Relaxed structures: MoSi4C5

In MoSi4C5, one Si atom in 16 (site 4 of 4) was replaced by B, Ga or Sb. All runs used one cell of 40 atoms, in which the atoms and the lattice relaxed.

B substituting for Si (site 4 of 4) in MoSi4C5 (P3m1), 1 in 16, relaxed in r2SCAN (VASP):
{"group": "P3m1", "cell": {"a": 6.166, "c": 12.99}, "sites": [["B", "1a", 0, 0, 0.4144], ["C", "1a", 0, 0, 0.2828], ["C", "1a", 0, 0, 0.8428], ["C", "1b", "1/3", "2/3", 0.0367], ["C", "1b", "1/3", "2/3", 0.456], ["C", "1c", "2/3", "1/3", 0.6479], ["C", "3d", 0.1667, 0.3334, 0.6499], ["C", "3d", 0.3172, 0.1586, 0.4548], ["C", "3d", 0.3318, 0.1659, 0.0369], ["C", "3d", 0.5002, 0.0004, 0.843], ["C", "3d", 0.5021, 0.0042, 0.2651], ["Mo", "1b", "1/3", "2/3", 0.1964], ["Mo", "3d", 0.3185, 0.1592, 0.1993], ["Si", "1a", 0, 0, 0.989], ["Si", "1b", "1/3", "2/3", 0.6028], ["Si", "1c", "2/3", "1/3", 0.7938], ["Si", "3d", 0.1665, 0.3331, 0.795], ["Si", "3d", 0.3309, 0.1654, 0.6005], ["Si", "3d", 0.5007, 0.0015, 0.9889], ["Si", "3d", 0.5011, 0.0022, 0.4125]]}

B substituting for Si (site 4 of 4) in MoSi4C5 (P3m1), 1 in 16, relaxed in PBEsol (GPAW):
{"group": "P3m1", "cell": {"a": 6.163, "c": 12.99}, "sites": [["B", "1a", 0, 0, 0.4137], ["C", "1a", 0, 0, 0.2828], ["C", "1a", 0, 0, 0.8434], ["C", "1b", "1/3", "2/3", 0.0382], ["C", "1b", "1/3", "2/3", 0.4555], ["C", "1c", "2/3", "1/3", 0.6474], ["C", "3d", 0.1667, 0.3334, 0.65], ["C", "3d", 0.3145, 0.1573, 0.4539], ["C", "3d", 0.3316, 0.1658, 0.0385], ["C", "3d", 0.5003, 0.0006, 0.8435], ["C", "3d", 0.5024, 0.0048, 0.2641], ["Mo", "1b", "1/3", "2/3", 0.1963], ["Mo", "3d", 0.3181, 0.1591, 0.1988], ["Si", "1a", 0, 0, 0.9896], ["Si", "1b", "1/3", "2/3", 0.6025], ["Si", "1c", "2/3", "1/3", 0.7938], ["Si", "3d", 0.1666, 0.3331, 0.7953], ["Si", "3d", 0.3307, 0.1653, 0.6], ["Si", "3d", 0.5007, 0.0015, 0.9897], ["Si", "3d", 0.5013, 0.0027, 0.4118]]}

Ga substituting for Si (site 4 of 4) in MoSi4C5 (P3m1), 1 in 16, relaxed in r2SCAN (VASP):
{"group": "P3m1", "cell": {"a": 6.219, "c": 13.103}, "sites": [["C", "1a", 0, 0, 0.2442], ["C", "1a", 0, 0, 0.844], ["C", "1b", "1/3", "2/3", 0.0335], ["C", "1b", "1/3", "2/3", 0.4613], ["C", "1c", "2/3", "1/3", 0.6524], ["C", "3d", 0.0001, 0.5, 0.8428], ["C", "3d", 0.0117, 0.5058, 0.2695], ["C", "3d", 0.1662, 0.3325, 0.6512], ["C", "3d", 0.3347, 0.1673, 0.0353], ["C", "3d", 0.3457, 0.1728, 0.4596], ["Ga", "1a", 0, 0, 0.4104], ["Mo", "1b", "1/3", "2/3", 0.1944], ["Mo", "3d", 0.3507, 0.1754, 0.1959], ["Si", "1a", 0, 0, 0.9888], ["Si", "1b", "1/3", "2/3", 0.6055], ["Si", "1c", "2/3", "1/3", 0.7958], ["Si", "3d", 0.0008, 0.5004, 0.9877], ["Si", "3d", 0.1664, 0.3328, 0.7957], ["Si", "3d", 0.3345, 0.1673, 0.6035], ["Si", "3d", 0.5006, 0.0012, 0.4155]]}

Ga substituting for Si (site 4 of 4) in MoSi4C5 (P3m1), 1 in 16, relaxed in PBEsol (GPAW):
{"group": "P3m1", "cell": {"a": 6.221, "c": 13.108}, "sites": [["C", "1a", 0, 0, 0.2416], ["C", "1a", 0, 0, 0.8447], ["C", "1b", "1/3", "2/3", 0.0345], ["C", "1b", "1/3", "2/3", 0.461], ["C", "1c", "2/3", "1/3", 0.6526], ["C", "3d", 0.0001, 0.5, 0.8434], ["C", "3d", 0.0125, 0.5063, 0.2686], ["C", "3d", 0.1662, 0.3323, 0.6514], ["C", "3d", 0.3348, 0.1674, 0.0368], ["C", "3d", 0.347, 0.1735, 0.4595], ["Ga", "1a", 0, 0, 0.4078], ["Mo", "1b", "1/3", "2/3", 0.1935], ["Mo", "3d", 0.3519, 0.1759, 0.1954], ["Si", "1a", 0, 0, 0.9896], ["Si", "1b", "1/3", "2/3", 0.6055], ["Si", "1c", "2/3", "1/3", 0.7961], ["Si", "3d", 0.0007, 0.5004, 0.9884], ["Si", "3d", 0.1663, 0.3327, 0.796], ["Si", "3d", 0.3345, 0.1672, 0.6034], ["Si", "3d", 0.5004, 0.0008, 0.4149]]}

Sb substituting for Si (site 4 of 4) in MoSi4C5 (P3m1), 1 in 16, relaxed in r2SCAN (VASP):
{"group": "P3m1", "cell": {"a": 6.207, "c": 13.275}, "sites": [["C", "1a", 0, 0, 0.2424], ["C", "1a", 0, 0, 0.8427], ["C", "1b", "1/3", "2/3", 0.0327], ["C", "1b", "1/3", "2/3", 0.4647], ["C", "1c", "2/3", "1/3", 0.6546], ["C", "3d", 0.001, 0.5005, 0.8425], ["C", "3d", 0.0136, 0.5068, 0.2728], ["C", "3d", 0.1665, 0.3329, 0.653], ["C", "3d", 0.3337, 0.1668, 0.03], ["C", "3d", 0.3529, 0.1765, 0.465], ["Mo", "1b", "1/3", "2/3", 0.195], ["Mo", "3d", 0.3694, 0.1847, 0.1887], ["Sb", "1a", 0, 0, 0.3992], ["Si", "1a", 0, 0, 0.9867], ["Si", "1b", "1/3", "2/3", 0.6072], ["Si", "1c", "2/3", "1/3", 0.798], ["Si", "3d", 0.0015, 0.5007, 0.9873], ["Si", "3d", 0.0028, 0.5014, 0.4144], ["Si", "3d", 0.1667, 0.3335, 0.7969], ["Si", "3d", 0.3345, 0.1672, 0.6085]]}

Sb substituting for Si (site 4 of 4) in MoSi4C5 (P3m1), 1 in 16, relaxed in PBEsol (GPAW):
{"group": "P3m1", "cell": {"a": 6.204, "c": 13.271}, "sites": [["C", "1a", 0, 0, 0.2423], ["C", "1a", 0, 0, 0.8434], ["C", "1b", "1/3", "2/3", 0.0334], ["C", "1b", "1/3", "2/3", 0.4641], ["C", "1c", "2/3", "1/3", 0.6546], ["C", "3d", 0.0008, 0.5004, 0.8431], ["C", "3d", 0.0137, 0.5069, 0.2709], ["C", "3d", 0.1665, 0.333, 0.6531], ["C", "3d", 0.3337, 0.1669, 0.032], ["C", "3d", 0.3521, 0.1761, 0.4644], ["Mo", "1b", "1/3", "2/3", 0.1926], ["Mo", "3d", 0.3658, 0.1829, 0.189], ["Sb", "1a", 0, 0, 0.3992], ["Si", "1a", 0, 0, 0.9875], ["Si", "1b", "1/3", "2/3", 0.6069], ["Si", "1c", "2/3", "1/3", 0.7982], ["Si", "3d", 0.0014, 0.5007, 0.988], ["Si", "3d", 0.0032, 0.5016, 0.4133], ["Si", "3d", 0.1667, 0.3334, 0.7972], ["Si", "3d", 0.3344, 0.1672, 0.6082]]}
